MnSnTa2O8 (C2/m)

The starting structure is that of CrVO4 (Cmcm), with V replaced by Ta and Cr replaced by equal parts of Mn and Sn in one ordered arrangement.

How was it computed?
PBEsol: plane-wave DFT (GPAW), gave the structure
B3LYP: hybrid DFT (VASP), at the PBEsol geometry
PET-OMat-S: machine-learned potential, relaxed for itself

Computing times, on virtual CPUs of a shared server
Method | k-points | One run
PBEsol (GPAW) | 5×5×4 | 3.3 min on 8 CPUs
r2SCAN (GPAW) | 5×5×4 | 11 min on 8 CPUs
B3LYP (VASP) | 3×3×2 | not given
PET-OMat-S | n/a | under 1 s on 1 CPU
One run is the wall time to compute the 12-atom cell from scratch, at fixed geometry with those k-points, plus any analysis of its bands, orbitals and charges, which differs between methods.

The formation energy's elemental references include antiferromagnetic fcc Mn. The spins were started parallel, and another order may lie lower.

Where are the atoms?
{"space_group": "C2/m (No. 12)", "abc_angstrom": [8.794, 5.936, 6.612], "angles": [90, 92.7, 90], "sites": [["O", "8j", 0.0241, 0.2361, 0.2311], ["O", "4i", 0.2301, 0, 0.535], ["O", "4i", 0.7709, 0, 0.0229], ["Mn", "2c", 0, 0, 0.5], ["Sn", "2a", 0, 0, 0], ["Ta", "4i", 0.6477, 0, 0.2394]]}

Ta has 4 O at 1.80 to 1.91 Å; Mn has 6 O at 2.03 to 2.28 Å; Sn has 6 O at 2.03 to 2.08 Å.

What does the calculation predict?
Property | Method and value
Band gap (eV) | PBEsol gives 0.83, B3LYP gives 3.31
Formation energy (eV/atom) | PBEsol gives −2.154
Spin moment per atom (μB) | PBEsol gives 0.42, B3LYP gives 0.42
Volume per atom (Å³) | PBEsol gives 14.36, PET-OMat-S gives 15.10
Bulk modulus (GPa) | PET-OMat-S gives 57
Harmonic-mean electron mass (m_e) | PBEsol gives 0.731

In PBEsol the valence edge is mainly Mn d.

What is known of its stability?
At 0 K, PET-OMat-S finds no imaginary vibration in a supercell of 48 atoms.